Relaxed structures: KLaTa2O6

In KLaTa2O6, every K atom was replaced by Na or Cs. Each began in the structure of KLaTa2O6, and the atoms and the lattice relaxed within its symmetry.

KLaTa2O6 (Fm-3m), relaxed in SCAN (VASP):
{"group": "Fm-3m", "cell": {"a": 8.027}, "sites": [["K", "4a", 0, 0, 0], ["La", "4b", 0, 0, 0.5], ["O", "24d", 0, 0.25, 0.25], ["Ta", "8c", 0.25, 0.25, 0.25]]}

KLaTa2O6 (Fm-3m), relaxed in optB88-vdW (SIESTA):
{"group": "Fm-3m", "cell": {"a": 8.075}, "sites": [["K", "4a", 0, 0, 0], ["La", "4b", 0, 0, 0.5], ["O", "24d", 0, 0.25, 0.25], ["Ta", "8c", 0.25, 0.25, 0.25]]}

NaLaTa2O6 (Fm-3m), unstable to distortion according to a learned potential, relaxed in SCAN (VASP):
{"group": "Fm-3m", "cell": {"a": 7.985}, "sites": [["La", "4b", 0, 0, 0.5], ["Na", "4a", 0, 0, 0], ["O", "24d", 0, 0.25, 0.25], ["Ta", "8c", 0.25, 0.25, 0.25]]}

NaLaTa2O6 (Fm-3m), unstable to distortion according to a learned potential, relaxed in optB88-vdW (SIESTA):
{"group": "Fm-3m", "cell": {"a": 8.041}, "sites": [["La", "4b", 0, 0, 0.5], ["Na", "4a", 0, 0, 0], ["O", "24d", 0, 0.25, 0.25], ["Ta", "8c", 0.25, 0.25, 0.25]]}

CsLaTa2O6 (Fm-3m), unstable to distortion according to a learned potential, relaxed in PBEsol (VASP):
{"group": "Fm-3m", "cell": {"a": 8.122}, "sites": [["Cs", "4a", 0, 0, 0], ["La", "4b", 0, 0, 0.5], ["O", "24d", 0, 0.25, 0.25], ["Ta", "8c", 0.25, 0.25, 0.25]]}

CsLaTa2O6 (Fm-3m), unstable to distortion according to a learned potential, relaxed in SCAN (VASP):
{"group": "Fm-3m", "cell": {"a": 8.145}, "sites": [["Cs", "4a", 0, 0, 0], ["La", "4b", 0, 0, 0.5], ["O", "24d", 0, 0.25, 0.25], ["Ta", "8c", 0.25, 0.25, 0.25]]}

CsLaTa2O6 (Fm-3m), unstable to distortion according to a learned potential, relaxed in optB88-vdW (SIESTA):
{"group": "Fm-3m", "cell": {"a": 8.191}, "sites": [["Cs", "4a", 0, 0, 0], ["La", "4b", 0, 0, 0.5], ["O", "24d", 0, 0.25, 0.25], ["Ta", "8c", 0.25, 0.25, 0.25]]}
